Relaxed structures: Ga5AlP5As

Biaxial strain was applied to Ga5AlP5As in the (001) plane. Positive strain is tensile. Indices refer to the conventional cell of the ordered crystal (Cm). The atoms and the rest of the lattice relaxed, so that the only stress is the imposed one.

Ga5AlP5As (Cm), -1% biaxial strain in the (001) plane, relaxed in LDA (VASP):
{"group": "Cm", "cell": {"a": 12.82, "b": 3.793, "c": 10.972, "beta": 115.84}, "sites": [["Al", "2a", 0.079, 0.5, 0.8554], ["As", "2a", 0.0867, 0.5, 0.3515], ["Ga", "2a", 0.0873, 0, 0.4868], ["Ga", "2a", 0.2495, 0, 0.1876], ["Ga", "2a", 0.2518, 0.5, 0.8111], ["Ga", "2a", 0.4138, 0, 0.1368], ["Ga", "2a", 0.4154, 0.5, 0.523], ["P", "2a", 0.078, 0, 0.9834], ["P", "2a", 0.2505, 0.5, 0.3138], ["P", "2a", 0.2574, 0, 0.6882], ["P", "2a", 0.4099, 0, 0.6467], ["P", "2a", 0.4207, 0.5, 0.0157]]}

Ga5AlP5As (Cm), -0.5% biaxial strain in the (001) plane, relaxed in LDA (VASP):
{"group": "Cm", "cell": {"a": 12.885, "b": 3.812, "c": 10.939, "beta": 115.9}, "sites": [["Al", "2a", 0.4212, 0, 0.1451], ["As", "2a", 0.4127, 0, 0.6477], ["Ga", "2a", 0.0848, 0, 0.4775], ["Ga", "2a", 0.0859, 0.5, 0.8625], ["Ga", "2a", 0.248, 0, 0.1883], ["Ga", "2a", 0.2508, 0.5, 0.813], ["Ga", "2a", 0.4125, 0.5, 0.5126], ["P", "2a", 0.0787, 0, 0.9836], ["P", "2a", 0.0907, 0.5, 0.3539], ["P", "2a", 0.2422, 0.5, 0.3111], ["P", "2a", 0.25, 0, 0.687], ["P", "2a", 0.4225, 0.5, 0.0175]]}

Ga5AlP5As (Cm), +0.5% biaxial strain in the (001) plane, relaxed in LDA (VASP):
{"group": "Cm", "cell": {"a": 13.014, "b": 3.851, "c": 10.87, "beta": 116.01}, "sites": [["Al", "2a", 0.4214, 0, 0.1454], ["As", "2a", 0.4119, 0, 0.6471], ["Ga", "2a", 0.0848, 0, 0.4777], ["Ga", "2a", 0.0857, 0.5, 0.8622], ["Ga", "2a", 0.2478, 0, 0.1879], ["Ga", "2a", 0.2509, 0.5, 0.8135], ["Ga", "2a", 0.4125, 0.5, 0.5124], ["P", "2a", 0.078, 0, 0.9829], ["P", "2a", 0.0915, 0.5, 0.3545], ["P", "2a", 0.2417, 0.5, 0.3106], ["P", "2a", 0.2506, 0, 0.6877], ["P", "2a", 0.4233, 0.5, 0.0182]]}

Ga5AlP5As (Cm), +1% biaxial strain in the (001) plane, relaxed in LDA (VASP):
{"group": "Cm", "cell": {"a": 13.079, "b": 3.87, "c": 10.837, "beta": 116.06}, "sites": [["Al", "2a", 0.4215, 0, 0.1458], ["As", "2a", 0.4114, 0, 0.6465], ["Ga", "2a", 0.085, 0, 0.478], ["Ga", "2a", 0.0854, 0.5, 0.8619], ["Ga", "2a", 0.2477, 0, 0.1875], ["Ga", "2a", 0.251, 0.5, 0.8139], ["Ga", "2a", 0.4124, 0.5, 0.512], ["P", "2a", 0.0776, 0, 0.9824], ["P", "2a", 0.0919, 0.5, 0.3549], ["P", "2a", 0.2413, 0.5, 0.3101], ["P", "2a", 0.251, 0, 0.6882], ["P", "2a", 0.4237, 0.5, 0.0188]]}

Ga5AlP5As (Cm), +1% biaxial strain in the (001) plane, other dimensions held, relaxed in LDA (VASP):
{"group": "Cm", "cell": {"a": 13.079, "b": 3.87, "c": 10.925, "beta": 116.18}, "sites": [["Al", "2a", 0.4215, 0, 0.1455], ["As", "2a", 0.4116, 0, 0.6467], ["Ga", "2a", 0.0849, 0, 0.4778], ["Ga", "2a", 0.0855, 0.5, 0.8621], ["Ga", "2a", 0.2478, 0, 0.1878], ["Ga", "2a", 0.2509, 0.5, 0.8136], ["Ga", "2a", 0.4124, 0.5, 0.5123], ["P", "2a", 0.0778, 0, 0.9827], ["P", "2a", 0.0917, 0.5, 0.3546], ["P", "2a", 0.2414, 0.5, 0.3104], ["P", "2a", 0.2509, 0, 0.6879], ["P", "2a", 0.4236, 0.5, 0.0186]]}
